CsKNa2C4 (Pmm2)

CsKNa2C4 was modelled from RbNaC2 (Pmmn) by replacing Rb by K, then replacing 50% of the K by Cs in an ordered pattern.

r2SCAN: meta-GGA DFT (our DFT code), gave the structure
HSE06: hybrid DFT (our DFT code), at the r2SCAN geometry
PBEsol: plane-wave DFT (our DFT code), relaxed for itself
PET-OMat-S: machine-learned potential, relaxed for itself

Computing times, on virtual CPUs of a shared AMD EPYC server
Method | k-points | One run
r2SCAN (our DFT code) | 6×5×4 | 47 s on 1 CPU
PBEsol (our DFT code) | 6×5×4 | 30 s on 1 CPU
rSCAN (Quantum ESPRESSO) | 6×5×4 | not given
rMS-RPBEl (VASP) | 6×5×4 | not given
DD-RSH-CAM (VASP) | 3×3×2 | not given
HSE06 (our DFT code) | 3×3×2 | 29 s on 1 CPU
HSE06+BSE (VASP) | 7×6×4 | not given
PET-OMat-S | n/a | under 1 s on 1 CPU
One run is the wall time to compute the 8-atom cell from scratch, at fixed geometry with those k-points, plus any analysis of its bands, orbitals and charges, which differs between methods. One run of DD-RSH-CAM (VASP) leaves out the run for its permittivity. The time of a method with +BSE in its name includes its semilocal bands and screening, but not the run whose gap it borrows.

The formation energy's elemental references include diamond-cubic C.

Property | Method and value
Band gap (eV) | r2SCAN gives 4.00, HSE06 gives 4.88, PBEsol gives 3.49
Formation energy (eV/atom) | r2SCAN gives 0.076, PBEsol gives 0.298, PET-OMat-S gives 0.187
Volume per atom (Å³) | r2SCAN gives 22.00, PBEsol gives 21.44, PET-OMat-S gives 22.54
Mean static permittivity | r2SCAN gives 8.1, PBEsol gives 8.7
Bulk modulus (GPa) | PBEsol gives 25, PET-OMat-S gives 22
Harmonic-mean electron mass (m_e) | r2SCAN gives 0.981, PBEsol gives 1.027
Mean electronic permittivity | r2SCAN gives 2.75, PBEsol gives 2.96

In r2SCAN the gap is indirect; the valence edge is mainly C p. The hybrid DD-RSH-CAM in the program VASP disagrees on the band gap, giving 6.90 eV. Local-orbital LDA in the program CP2K disagrees on the formation energy, giving 0.424 eV/atom. Excitons were added by the Bethe-Salpeter equation (HSE06+BSE, in VASP), on PBEsol bands moved rigidly to the gap of HSE06. In tests, such excitons' binding energies lay up to 35% above those of published calculations. The ions are held still. In a polar crystal their screening weakens the real binding, at times severalfold if it is well under 1 eV. The equation's k-mesh and limited bands can put its refractive index 5% off, or 10% near the absorption edge. HSE06's gap is often 1 to 3 eV too narrow in a wide-gap crystal, and about 1 eV in a thin film, which puts the excitons too low by as much, and an index up to 15% too high. In HSE06+BSE, the lowest direct exciton's binding energy is 1.51 eV, the lowest bright exciton's energy is 4.36 eV and the mean refractive index at 589 nm is 1.85. The binding energy counts from the smallest direct gap, and that exciton is dark or weak. The cohesive energies that follow leave out zero-point motion and spin-orbit coupling. Auxiliary-field quantum Monte Carlo (AFQMC, in our DFT code with VASP) gives a cohesive energy of 4.14 ± 0.10 eV/atom at the r2SCAN geometry, while PBEsol gives 4.34, r2SCAN gives 4.12, Hartree-Fock gives 2.77 and the RPA on Hartree-Fock's orbitals gives 3.86.

At 0 K, r2SCAN finds no imaginary vibration at the zone centre. In r2SCAN it is unstable against its elements.

The crystal is orthorhombic (Pmm2). Its primitive cell in fractional coordinates:
a, b, c = 4.463, 5.474, 7.203 Å; α, β, γ = 90°, 90°, 90°
C 0 0.8851 0.6981
C 0.5 0.6148 0.3051
C 0 0.1149 0.6981
C 0.5 0.3852 0.3051
Na 0 0.5 0.4858
Na 0.5 0 0.5168
Cs 0 0 0.1431
K 0.5 0.5 0.8479